Relaxed structures: LaGa2Ge2

Films of LaGa2Ge2 with (11-20) faces were cut to different thicknesses. Each has the bulk's composition, and bare surfaces. Indices refer to the conventional cell of the ordered crystal (P-3m1). The in-plane lattice was held at the bulk's, and all atoms relaxed.

The (11-20) surface of LaGa2Ge2 (P-3m1), 4.4 Å film, relaxed in r2SCAN:
10
Lattice="6.8091 0 0 0 7.6154 0 0 0 15.1889" pbc="T T F"
Ge 1.871 1.396 6.339
Ge 4.938 6.22 6.339
Ga 4.316 1.058 6.737
Ga 2.493 6.558 6.737
La 0 3.808 6.806
La 0 0 8.383
Ga 2.493 2.75 8.452
Ga 4.316 4.866 8.452
Ge 4.938 2.412 8.85
Ge 1.871 5.203 8.85

The (11-20) surface of LaGa2Ge2 (P-3m1), 4.4 Å film, relaxed in PBEsol:
10
Lattice="6.6837 0 0 0 7.5824 0 0 0 15.1889" pbc="T T F"
Ge 1.805 1.385 6.328
Ge 4.879 6.198 6.328
Ga 4.256 1.065 6.741
Ga 2.428 6.517 6.741
La 0 3.791 6.801
La 0 0 8.388
Ga 2.428 2.726 8.448
Ga 4.256 4.856 8.448
Ge 4.879 2.407 8.861
Ge 1.805 5.176 8.861

The (11-20) surface of LaGa2Ge2 (P-3m1), 6.6 Å film, relaxed in r2SCAN:
15
Lattice="6.8091 0 0 0 7.6154 0 0 0 17.3777" pbc="T T F"
Ge 1.872 1.389 6.382
Ge 4.938 6.226 6.382
La 0 3.808 6.595
Ga 4.34 1.092 6.687
Ga 2.469 6.523 6.687
La 0 0 8.689
Ga 2.332 2.447 8.689
Ge 4.994 2.549 8.689
Ge 1.815 5.066 8.689
Ga 4.478 5.168 8.689
Ga 4.34 1.092 10.691
Ga 2.469 6.523 10.691
La 0 3.808 10.783
Ge 1.872 1.389 10.995
Ge 4.938 6.226 10.995

The (11-20) surface of LaGa2Ge2 (P-3m1), 6.6 Å film, relaxed in PBEsol:
15
Lattice="6.6837 0 0 0 7.5824 0 0 0 17.3777" pbc="T T F"
Ge 1.8 1.378 6.378
Ge 4.884 6.204 6.378
La 0 3.791 6.61
Ga 4.275 1.087 6.709
Ga 2.409 6.496 6.709
La 0 0 8.689
Ga 2.244 2.427 8.689
Ge 4.912 2.554 8.689
Ge 1.771 5.028 8.689
Ga 4.439 5.155 8.689
Ga 4.275 1.087 10.668
Ga 2.409 6.496 10.668
La 0 3.791 10.768
Ge 1.8 1.378 11
Ge 4.884 6.204 11

The (11-20) surface of LaGa2Ge2 (P-3m1), 8.8 Å film, relaxed in r2SCAN:
20
Lattice="6.8091 0 0 0 7.6154 0 0 0 19.5666" pbc="T T F"
Ge 1.899 1.424 6.386
Ge 4.91 6.192 6.386
Ga 4.354 1.064 6.677
La 0 3.808 6.687
Ga 2.455 6.551 6.677
La 0 0 8.56
Ga 2.386 2.526 8.653
Ge 4.967 2.547 8.749
Ge 1.842 5.068 8.749
Ga 4.423 5.089 8.653
Ge 1.842 1.26 10.818
Ge 4.967 6.355 10.818
Ga 4.423 1.282 10.914
Ga 2.386 6.334 10.914
La 0 3.808 11.006
La 0 0 12.88
Ga 2.455 2.744 12.889
Ga 4.354 4.872 12.889
Ge 4.91 2.384 13.181
Ge 1.899 5.232 13.181

The (11-20) surface of LaGa2Ge2 (P-3m1), 8.8 Å film, relaxed in PBEsol:
20
Lattice="6.6837 0 0 0 7.5824 0 0 0 19.5666" pbc="T T F"
Ge 1.826 1.407 6.377
Ge 4.858 6.175 6.377
Ga 4.285 1.061 6.71
La 0 3.791 6.709
Ga 2.398 6.522 6.71
La 0 0 8.593
Ga 2.304 2.5 8.647
Ga 4.379 5.082 8.647
Ge 4.885 2.545 8.754
Ge 1.799 5.037 8.754
Ge 1.799 1.246 10.813
Ge 4.885 6.336 10.813
Ga 4.379 1.291 10.919
Ga 2.304 6.292 10.919
La 0 3.791 10.974
La 0 0 12.858
Ga 2.398 2.73 12.857
Ga 4.285 4.852 12.857
Ge 4.858 2.384 13.19
Ge 1.826 5.198 13.19
